Orthorhombic SrCuZn2In from first principles

This crystal was modelled from SrAgZn2In (Imm2) by replacing Ag by Cu.

Method
Our DFT code relaxed the cell in r2SCAN, with our DFT code's soft PAW datasets, plane waves to 500 eV, Gaussian smearing of 0.1 eV. A copy was also relaxed with the hybrid HSE06 (our DFT code).

Computing times, on virtual CPUs of a shared AMD EPYC server
Method | k-points | One run
r2SCAN (our DFT code) | 9×9×9 | 1.7 min on 1 CPU
OFR2 (VASP) | 9×9×9 | not given
r2SCAN+SOC (our DFT code) | 9×9×9 | 3.2 min on 4 CPUs
HSE06 (our DFT code) | 7×7×7 | 78 s on 4 CPUs
HSEsol (our DFT code) | 7×7×7 | 76 s on 4 CPUs
One run is the wall time to compute the 5-atom cell from scratch, at fixed geometry with those k-points, plus any analysis of its bands, orbitals and charges, which differs between methods.

The plasma energy is the unscreened one, from the bands' slopes on the Fermi surface, which was sampled on a fine grid of its own, and not on the k-mesh. It is not the plasmon's energy, which is shifted by transitions between bands. Among metals that have been measured, Drude fits to optical data mostly come within 10% of such values for simple and noble metals. They are up to about 40% lower for transition metals and their compounds, and lower still for strongly correlated ones. The mean over directions is a root mean square. The resistivity is only the part that phonons cause in a perfect, ordered crystal, by the Boltzmann equation with harmonic phonons and no thermal expansion. In tests, half of 74 compounds measured 1.1 to 2 times r2SCAN's value, or 1.2 to 2.1 times PBEsol's, in part from their defects. A quarter measured more, carbides often several times as much, and a few about a third less than was computed. The mean over directions is the inverse of the mean conductivity, and is near a polycrystal's value. HSE06 tends to make a metal's bands too wide and its moments too large, so a GGA is often nearer to measurement.

Structure
The crystal is orthorhombic (Imm2). Its primitive cell in POSCAR format:
SrCuZn2In
1.0
-4.3632 0 0
0 4.3537 0
2.1816 -2.1768 -5.5503
Zn Sr Cu In
2 1 1 1
Direct
0.3936 0.3936 0.7872
0.7451 0.2451 0.4903
0.001 0.001 0.0021
0.6167 0.6167 0.2333
0.2467 0.7467 0.4933

Properties
Property | Method and value
Formation energy (eV/atom) | r2SCAN gives −0.240, HSE06 gives −0.215
Volume per atom (Å³) | r2SCAN gives 21.09, HSE06 gives 21.91
Resistivity from phonons at 300 K (mean over directions), in μΩ cm | r2SCAN gives 16.6
Drude plasma energy (mean over directions), in eV | r2SCAN gives 6.00

It has no band gap in r2SCAN. It has none in HSE06 or HSEsol either.

Stability
At 0 K, r2SCAN finds no imaginary vibration in a supercell of 135 atoms.